Relaxed structures: SrCa5Zn6

One point defect at a time was put into SrCa5Zn6: Ca vacancy (site 3 of 3); Zn vacancy (next to 7 Ca, 1 Sr and 6 Zn). The perfect cell has 36 atoms. Its lattice was held, and the atoms relaxed.

SrCa5Zn6 (C2/m), relaxed in r2SCAN:
{"group": "C2/m", "cell": {"a": 5.258, "b": 15.769, "c": 7.275, "beta": 90.0}, "sites": [["Ca", "2c", 0, 0, 0.5], ["Ca", "4g", 0, 0.3323, 0], ["Ca", "4h", 0, 0.3349, 0.5], ["Sr", "2a", 0, 0, 0], ["Zn", "4i", 0.0001, 0.5, 0.7387], ["Zn", "8j", 0.0001, 0.1705, 0.2578]]}

SrCa5Zn6 (C2/m), relaxed in PBEsol:
{"group": "C2/m", "cell": {"a": 5.206, "b": 15.602, "c": 7.159, "beta": 90.0}, "sites": [["Ca", "2c", 0, 0, 0.5], ["Ca", "4g", 0, 0.3325, 0], ["Ca", "4h", 0, 0.3347, 0.5], ["Sr", "2a", 0, 0, 0], ["Zn", "4i", 0.0002, 0.5, 0.7393], ["Zn", "8j", 0, 0.1703, 0.2575]]}

A neutral Ca vacancy (site 3 of 3) in SrCa5Zn6 (C2/m), 36-atom cell, relaxed in r2SCAN:
35
Lattice="-5.2576 0 7.2753 2.6288 -7.8846 7.2753 2.6288 7.8846 7.2753" pbc="T T T"
Ca -0.031 0.039 3.639
Zn 0.516 -2.664 5.092
Zn -2.616 0 5.296
Zn 0.046 2.71 5.454
Ca 0 -5.227 7.275
Sr -5.147 -0.026 7.317
Sr 0 0.012 7.275
Ca 2.505 -2.655 7.511
Zn -0.046 2.71 9.097
Zn 2.675 -5.2 9.211
Zn 2.616 0 9.254
Zn -0.516 -2.664 9.459
Zn -2.574 -0.888 9.578
Zn 3.359 5.21 9.572
Ca 0.122 5.291 10.816
Ca 0.087 -5.314 10.895
Ca 0.031 0.039 10.912
Ca -2.629 2.46 10.913
Ca 2.542 2.57 10.931
Ca 2.507 -2.593 11.009
Zn -2.683 -0.888 12.248
Zn -2.66 -4.576 12.314
Zn -0.731 -2.675 12.254
Zn -2.587 5.2 12.43
Zn -0.047 2.685 12.615
Zn 2.639 0.032 12.717
Ca 0.123 5.23 14.315
Ca -0.046 -5.07 14.458
Sr -0.11 -0.026 14.509
Ca 2.629 -2.591 14.551
Ca -2.582 2.815 14.643
Zn 2.619 0.032 16.385
Zn -0.042 -2.684 16.671
Zn 0.031 3.309 16.787
Ca 0 0.124 18.188

A neutral Ca vacancy (site 3 of 3) in SrCa5Zn6 (C2/m), 36-atom cell, relaxed in PBEsol (doubtful: a reported test of magnetic order or of stability may not show what is said of it):
35
Lattice="-5.2059 0 7.1591 2.603 -7.8009 7.1591 2.603 7.8009 7.1591" pbc="T T T"
Ca -0.042 0.047 3.577
Zn 0.511 -2.631 5.006
Zn -2.593 -0.002 5.222
Zn 0.047 2.667 5.378
Ca 0 -5.153 7.159
Sr -5.103 -0.026 7.197
Sr 0 -0.007 7.159
Ca 2.491 -2.622 7.382
Zn -0.047 2.667 8.94
Zn 2.641 -5.142 9.063
Zn 2.593 -0.002 9.096
Zn -0.511 -2.631 9.312
Zn -2.555 -0.802 9.404
Zn 3.332 5.162 9.413
Ca 0.136 5.23 10.643
Ca 0.079 -5.258 10.726
Ca 0.042 0.047 10.741
Ca -2.603 2.41 10.739
Ca 2.467 -2.57 10.834
Ca 2.524 2.543 10.751
Zn -2.632 -4.564 12.134
Zn -0.729 -2.639 12.064
Zn -2.651 -0.802 12.073
Zn -2.564 5.137 12.236
Zn -0.038 2.659 12.414
Zn 2.619 0.035 12.532
Ca 0.112 5.179 14.095
Ca -0.05 -5.043 14.238
Ca 2.603 -2.573 14.318
Sr -0.103 -0.026 14.28
Ca -2.553 2.758 14.398
Zn 2.587 0.035 16.104
Zn -0.039 -2.664 16.401
Zn 0.029 3.236 16.502
Ca 0 0.127 17.898

A neutral Zn vacancy (next to 7 Ca, 1 Sr and 6 Zn) in SrCa5Zn6 (C2/m), 36-atom cell, relaxed in r2SCAN:
35
Lattice="-5.2576 0 7.2753 2.6288 -7.8846 7.2753 2.6288 7.8846 7.2753" pbc="T T T"
Sr 0 -0.003 0.002
Ca 0.012 0.006 3.64
Zn 0.016 -2.7 5.385
Zn -2.629 -0.003 5.366
Zn -0.016 2.683 5.388
Ca 0.038 -5.224 7.256
Sr -0.006 0 7.272
Ca 2.573 2.65 7.252
Zn 2.622 -5.19 9.127
Zn 2.562 5.249 9.144
Zn 0.071 -2.633 9.162
Zn 2.582 -0.063 9.187
Zn -2.628 -0.022 9.178
Zn 0.004 2.687 9.183
Ca 0.005 -5.28 10.901
Ca -2.629 -2.624 10.895
Ca 2.638 -2.616 10.927
Ca -0.006 -0.002 10.918
Ca -2.637 2.6 10.907
Ca 2.638 2.6 10.894
Ca -0.004 5.276 10.92
Zn -2.622 -0.022 12.643
Zn 2.614 0.02 12.649
Zn 0.018 2.684 12.611
Zn -2.622 -5.188 12.744
Zn -0.015 -2.673 12.669
Zn -2.623 5.196 12.686
Ca 0.004 5.237 14.543
Ca 0.011 -5.239 14.557
Ca -2.614 -2.629 14.552
Ca 2.608 -2.644 14.552
Sr -0.001 0.045 14.581
Zn -0.002 -2.669 16.43
Zn 2.672 -0.056 16.47
Ca -0.005 -0.027 18.21

A neutral Zn vacancy (next to 7 Ca, 1 Sr and 6 Zn) in SrCa5Zn6 (C2/m), 36-atom cell, relaxed in PBEsol:
35
Lattice="-5.2059 0 7.1591 2.603 -7.8009 7.1591 2.603 7.8009 7.1591" pbc="T T T"
Ca 0.011 0.006 3.583
Zn 0.015 -2.669 5.303
Zn -2.604 -0.005 5.286
Zn -0.018 2.653 5.306
Ca 0.028 -5.174 7.145
Ca 2.557 2.617 7.137
Sr -0.006 0.001 7.155
Ca -2.591 2.613 7.166
Sr 2.604 7.798 7.159
Zn 2.592 -5.139 8.984
Zn 0.067 -2.604 9.008
Zn 2.556 -0.058 9.035
Zn -2.602 -0.025 9.026
Zn 0.009 2.655 9.028
Zn 2.54 5.194 8.996
Ca -0.004 -5.22 10.727
Ca -2.603 -2.605 10.719
Ca -0.006 -0.003 10.744
Ca -2.613 2.575 10.733
Ca 2.623 2.576 10.716
Ca -0.004 5.219 10.746
Ca 2.611 -2.59 10.752
Zn -2.595 -0.024 12.446
Zn 0.022 2.652 12.4
Zn -0.012 -2.639 12.475
Zn 2.587 0.02 12.453
Zn -2.598 5.146 12.484
Zn -2.6 -5.137 12.553
Ca -2.59 -2.599 14.318
Ca 2.584 -2.613 14.319
Ca 0.004 5.176 14.314
Sr 0 0.048 14.35
Zn -0.002 -2.637 16.164
Zn 2.647 -0.051 16.201
Ca -0.006 -0.019 17.916
